Relaxed structures: Zr3SSe4Te

One point defect at a time was put into Zr3SSe4Te: Te-on-Se antisite (site 3 of 4); Te vacancy; Se-on-Te antisite. The perfect cell has 36 atoms. Its lattice was held, and the atoms relaxed.

Zr3SSe4Te (P3m1), relaxed in r2SCAN+D3(BJ):
{"group": "P3m1", "cell": {"a": 3.795, "c": 18.7}, "sites": [["S", "1b", "1/3", "2/3", 0.9129], ["Se", "1a", 0, 0, 0.4222], ["Se", "1a", 0, 0, 0.7518], ["Se", "1b", "1/3", "2/3", 0.2549], ["Se", "1b", "1/3", "2/3", 0.5846], ["Te", "1a", 0, 0, 0.0847], ["Zr", "1c", "2/3", "1/3", 0.3387], ["Zr", "1c", "2/3", "1/3", 0.6681], ["Zr", "1c", "2/3", "1/3", 0.9823]]}

Zr3SSe4Te (P3m1), relaxed in rVV10:
{"group": "P3m1", "cell": {"a": 3.831, "c": 18.716}, "sites": [["S", "1c", "2/3", "1/3", 0.0881], ["Se", "1b", "1/3", "2/3", 0.2466], ["Se", "1b", "1/3", "2/3", 0.5762], ["Se", "1c", "2/3", "1/3", 0.4169], ["Se", "1c", "2/3", "1/3", 0.7467], ["Te", "1b", "1/3", "2/3", 0.9139], ["Zr", "1a", 0, 0, 0.0183], ["Zr", "1a", 0, 0, 0.3319], ["Zr", "1a", 0, 0, 0.6613]]}

A neutral Te-on-Se antisite (site 3 of 4) in Zr3SSe4Te (P3m1), 36-atom cell, relaxed in r2SCAN+D3(BJ):
{"group": "P3m1", "cell": {"a": 7.591, "c": 18.7}, "sites": [["S", "1c", "2/3", "1/3", 0.9128], ["S", "3d", 0.1667, 0.3334, 0.9128], ["Se", "1a", 0, 0, 0.7535], ["Se", "1c", "2/3", "1/3", 0.2505], ["Se", "1c", "2/3", "1/3", 0.5862], ["Se", "3d", 0.1664, 0.3328, 0.2524], ["Se", "3d", 0.1674, 0.3348, 0.587], ["Se", "3d", 0.5, 0, 0.4192], ["Se", "3d", 0.5005, 0.0009, 0.754], ["Te", "1a", 0, 0, 0.0844], ["Te", "1a", 0, 0, 0.4335], ["Te", "3d", 0.0001, 0.5001, 0.0844], ["Zr", "1b", "1/3", "2/3", 0.3367], ["Zr", "1b", "1/3", "2/3", 0.6711], ["Zr", "1b", "1/3", "2/3", 0.982], ["Zr", "3d", 0.3333, 0.1666, 0.9821], ["Zr", "3d", 0.3336, 0.1668, 0.6701], ["Zr", "3d", 0.3373, 0.1686, 0.3345]]}

A neutral Te-on-Se antisite (site 3 of 4) in Zr3SSe4Te (P3m1), 36-atom cell, relaxed in rVV10:
{"group": "P3m1", "cell": {"a": 7.662, "c": 18.716}, "sites": [["S", "1c", "2/3", "1/3", 0.9118], ["S", "3d", 0.1667, 0.3334, 0.9117], ["Se", "1a", 0, 0, 0.755], ["Se", "1c", "2/3", "1/3", 0.2489], ["Se", "1c", "2/3", "1/3", 0.5846], ["Se", "3d", 0.1665, 0.3329, 0.2509], ["Se", "3d", 0.1675, 0.335, 0.5856], ["Se", "3d", 0.5, 0.0001, 0.421], ["Se", "3d", 0.5005, 0.001, 0.7556], ["Te", "1a", 0, 0, 0.0857], ["Te", "1a", 0, 0, 0.4348], ["Te", "3d", 0.0002, 0.5001, 0.0857], ["Zr", "1b", "1/3", "2/3", 0.3372], ["Zr", "1b", "1/3", "2/3", 0.6712], ["Zr", "1b", "1/3", "2/3", 0.9814], ["Zr", "3d", 0.3332, 0.1666, 0.9815], ["Zr", "3d", 0.3336, 0.1668, 0.6701], ["Zr", "3d", 0.3373, 0.1687, 0.3344]]}

A neutral Te vacancy in Zr3SSe4Te (P3m1), 36-atom cell, relaxed in r2SCAN+D3(BJ):
{"group": "P3m1", "cell": {"a": 7.591, "c": 18.7}, "sites": [["S", "1c", "2/3", "1/3", 0.9126], ["S", "3d", 0.166, 0.3319, 0.9154], ["Se", "1a", 0, 0, 0.4218], ["Se", "1a", 0, 0, 0.752], ["Se", "1c", "2/3", "1/3", 0.2543], ["Se", "1c", "2/3", "1/3", 0.5847], ["Se", "3d", 0.0002, 0.5001, 0.7521], ["Se", "3d", 0.0009, 0.5004, 0.4212], ["Se", "3d", 0.166, 0.3321, 0.2538], ["Se", "3d", 0.1667, 0.3334, 0.5847], ["Te", "3d", 0.5017, 0.0034, 0.0855], ["Zr", "1b", "1/3", "2/3", 0.3373], ["Zr", "1b", "1/3", "2/3", 0.668], ["Zr", "1b", "1/3", "2/3", 0.9848], ["Zr", "3d", 0.3332, 0.1666, 0.3381], ["Zr", "3d", 0.3333, 0.1666, 0.6681], ["Zr", "3d", 0.3411, 0.1705, 0.9805]]}

A neutral Te vacancy in Zr3SSe4Te (P3m1), 36-atom cell, relaxed in rVV10:
{"group": "P3m1", "cell": {"a": 7.662, "c": 18.716}, "sites": [["S", "1c", "2/3", "1/3", 0.9107], ["S", "3d", 0.1651, 0.3302, 0.9152], ["Se", "1a", 0, 0, 0.4233], ["Se", "1a", 0, 0, 0.7537], ["Se", "1c", "2/3", "1/3", 0.2526], ["Se", "1c", "2/3", "1/3", 0.5831], ["Se", "3d", 0.0003, 0.5002, 0.7537], ["Se", "3d", 0.0009, 0.5005, 0.4226], ["Se", "3d", 0.1659, 0.3319, 0.2519], ["Se", "3d", "1/6", 0.3333, 0.5831], ["Te", "3d", 0.5016, 0.0031, 0.0873], ["Zr", "1b", "1/3", "2/3", 0.337], ["Zr", "1b", "1/3", "2/3", 0.668], ["Zr", "1b", "1/3", "2/3", 0.9848], ["Zr", "3d", 0.3331, 0.1666, 0.3379], ["Zr", "3d", 0.3333, 0.1666, 0.6682], ["Zr", "3d", 0.344, 0.172, 0.9804]]}

A neutral Se-on-Te antisite in Zr3SSe4Te (P3m1), 36-atom cell, relaxed in r2SCAN+D3(BJ):
{"group": "P3m1", "cell": {"a": 7.591, "c": 18.7}, "sites": [["S", "1c", "2/3", "1/3", 0.9154], ["S", "3d", 0.1677, 0.3354, 0.9138], ["Se", "1a", 0, 0, 0.0709], ["Se", "1a", 0, 0, 0.4217], ["Se", "1a", 0, 0, 0.7521], ["Se", "1c", "2/3", "1/3", 0.2545], ["Se", "1c", "2/3", "1/3", 0.5849], ["Se", "3d", 0.0007, 0.5003, 0.4213], ["Se", "3d", 0.1662, 0.3323, 0.254], ["Se", "3d", 0.1667, 0.3334, 0.5849], ["Se", "3d", 0.5, 0.0001, 0.7521], ["Te", "3d", 0.5005, 0.001, 0.0864], ["Zr", "1b", "1/3", "2/3", 0.3373], ["Zr", "1b", "1/3", "2/3", 0.6685], ["Zr", "1b", "1/3", "2/3", 0.9844], ["Zr", "3d", 0.3291, 0.1645, 0.9845], ["Zr", "3d", 0.3332, 0.1666, 0.338], ["Zr", "3d", 0.3334, 0.1667, 0.6684]]}

A neutral Se-on-Te antisite in Zr3SSe4Te (P3m1), 36-atom cell, relaxed in rVV10:
{"group": "P3m1", "cell": {"a": 7.662, "c": 18.716}, "sites": [["S", "1c", "2/3", "1/3", 0.9147], ["S", "3d", 0.1676, 0.3353, 0.9128], ["Se", "1a", 0, 0, 0.0725], ["Se", "1a", 0, 0, 0.4234], ["Se", "1a", 0, 0, 0.7538], ["Se", "1c", "2/3", "1/3", 0.2529], ["Se", "1c", "2/3", "1/3", 0.5833], ["Se", "3d", 0.0008, 0.5004, 0.4229], ["Se", "3d", 0.166, 0.3321, 0.2522], ["Se", "3d", 0.1667, 0.3334, 0.5834], ["Se", "3d", 0.5001, 0.0001, 0.7538], ["Te", "3d", 0.5004, 0.0009, 0.0879], ["Zr", "1b", "1/3", "2/3", 0.3372], ["Zr", "1b", "1/3", "2/3", 0.6686], ["Zr", "1b", "1/3", "2/3", 0.9836], ["Zr", "3d", 0.3288, 0.1644, 0.9839], ["Zr", "3d", 0.3332, 0.1666, 0.3381], ["Zr", "3d", 0.3334, 0.1667, 0.6685]]}
